Relaxed structures: ScGaAl2N4

Biaxial strain was applied to ScGaAl2N4 in the (100) plane. Positive strain is tensile. Indices refer to the conventional cell of the ordered crystal (Pm). The atoms and the rest of the lattice relaxed, so that the only stress is the imposed one.

ScGaAl2N4 (Pm), -0.5% biaxial strain in the (100) plane, relaxed in r2SCAN (VASP):
{"group": "Pm", "cell": {"a": 5.101, "b": 3.207, "c": 5.636, "beta": 90.15}, "sites": [["Al", "1a", 0.9992, 0, 0.3259], ["Al", "1b", 0.5036, 0.5, 0.1682], ["Ga", "1b", 0.9997, 0.5, 0.8414], ["N", "1a", 0.0924, 0, 0.6559], ["N", "1a", 0.6283, 0, 0.31], ["N", "1b", 0.1276, 0.5, 0.1759], ["N", "1b", 0.6198, 0.5, 0.8586], ["Sc", "1a", 0.5095, 0, 0.6643]]}

ScGaAl2N4 (Pm), -0.5% biaxial strain in the (100) plane, relaxed in PBEsol (Quantum ESPRESSO):
{"group": "Pm", "cell": {"a": 5.092, "b": 3.205, "c": 5.626, "beta": 90.09}, "sites": [["Al", "1a", 0.9995, 0, 0.326], ["Al", "1b", 0.5035, 0.5, 0.1686], ["Ga", "1b", 0.0002, 0.5, 0.8405], ["N", "1a", 0.0947, 0, 0.6565], ["N", "1a", 0.6269, 0, 0.3124], ["N", "1b", 0.1264, 0.5, 0.1745], ["N", "1b", 0.6197, 0.5, 0.8566], ["Sc", "1a", 0.5091, 0, 0.6649]]}

ScGaAl2N4 (Pm), -1% biaxial strain in the (100) plane, relaxed in r2SCAN (VASP):
{"group": "Pm", "cell": {"a": 5.124, "b": 3.191, "c": 5.608, "beta": 90.16}, "sites": [["Al", "1a", 0.9987, 0, 0.3261], ["Al", "1b", 0.5032, 0.5, 0.1682], ["Ga", "1b", 0.9986, 0.5, 0.8414], ["N", "1a", 0.093, 0, 0.6561], ["N", "1a", 0.6295, 0, 0.3101], ["N", "1b", 0.1287, 0.5, 0.176], ["N", "1b", 0.6209, 0.5, 0.8582], ["Sc", "1a", 0.5073, 0, 0.664]]}

ScGaAl2N4 (Pm), -1% biaxial strain in the (100) plane, relaxed in PBEsol (Quantum ESPRESSO):
{"group": "Pm", "cell": {"a": 5.116, "b": 3.189, "c": 5.598, "beta": 90.1}, "sites": [["Al", "1a", 0.9989, 0, 0.3262], ["Al", "1b", 0.503, 0.5, 0.1685], ["Ga", "1b", 0.9992, 0.5, 0.8405], ["N", "1a", 0.0954, 0, 0.6567], ["N", "1a", 0.6281, 0, 0.3125], ["N", "1b", 0.1275, 0.5, 0.1746], ["N", "1b", 0.6209, 0.5, 0.8563], ["Sc", "1a", 0.507, 0, 0.6647]]}

ScGaAl2N4 (Pm), -1.5% biaxial strain in the (100) plane, relaxed in r2SCAN (VASP):
{"group": "Pm", "cell": {"a": 5.146, "b": 3.175, "c": 5.58, "beta": 90.18}, "sites": [["Al", "1a", 0.9983, 0, 0.3263], ["Al", "1b", 0.5029, 0.5, 0.1681], ["Ga", "1b", 0.9976, 0.5, 0.8415], ["N", "1a", 0.0935, 0, 0.6563], ["N", "1a", 0.6307, 0, 0.3102], ["N", "1b", 0.1298, 0.5, 0.1761], ["N", "1b", 0.622, 0.5, 0.8578], ["Sc", "1a", 0.5052, 0, 0.6637]]}

ScGaAl2N4 (Pm), -1.5% biaxial strain in the (100) plane, relaxed in PBEsol (Quantum ESPRESSO):
{"group": "Pm", "cell": {"a": 5.138, "b": 3.173, "c": 5.569, "beta": 90.12}, "sites": [["Al", "1a", 0.9983, 0, 0.3264], ["Al", "1b", 0.5025, 0.5, 0.1685], ["Ga", "1b", 0.9983, 0.5, 0.8405], ["N", "1a", 0.0959, 0, 0.6568], ["N", "1a", 0.6293, 0, 0.3126], ["N", "1b", 0.1286, 0.5, 0.1746], ["N", "1b", 0.6221, 0.5, 0.856], ["Sc", "1a", 0.505, 0, 0.6645]]}

ScGaAl2N4 (Pm), -1.5% biaxial strain in the (100) plane, other dimensions held, relaxed in r2SCAN (VASP):
{"group": "Pm", "cell": {"a": 5.079, "b": 3.175, "c": 5.58, "beta": 90.13}, "sites": [["Al", "1a", 0.9991, 0, 0.326], ["Al", "1b", 0.5032, 0.5, 0.1685], ["Ga", "1b", 0.9996, 0.5, 0.8417], ["N", "1a", 0.0923, 0, 0.6558], ["N", "1a", 0.629, 0, 0.3097], ["N", "1b", 0.1282, 0.5, 0.176], ["N", "1b", 0.6205, 0.5, 0.8585], ["Sc", "1a", 0.5081, 0, 0.6637]]}

ScGaAl2N4 (Pm), -1.5% biaxial strain in the (100) plane, other dimensions held, relaxed in PBEsol (Quantum ESPRESSO):
{"group": "Pm", "cell": {"a": 5.068, "b": 3.173, "c": 5.569, "beta": 90.08}, "sites": [["Al", "1a", 0.9993, 0, 0.3261], ["Al", "1b", 0.503, 0.5, 0.1689], ["Ga", "1b", 0.0002, 0.5, 0.8407], ["N", "1a", 0.0946, 0, 0.6564], ["N", "1a", 0.6276, 0, 0.3122], ["N", "1b", 0.1269, 0.5, 0.1746], ["N", "1b", 0.6205, 0.5, 0.8567], ["Sc", "1a", 0.5079, 0, 0.6645]]}
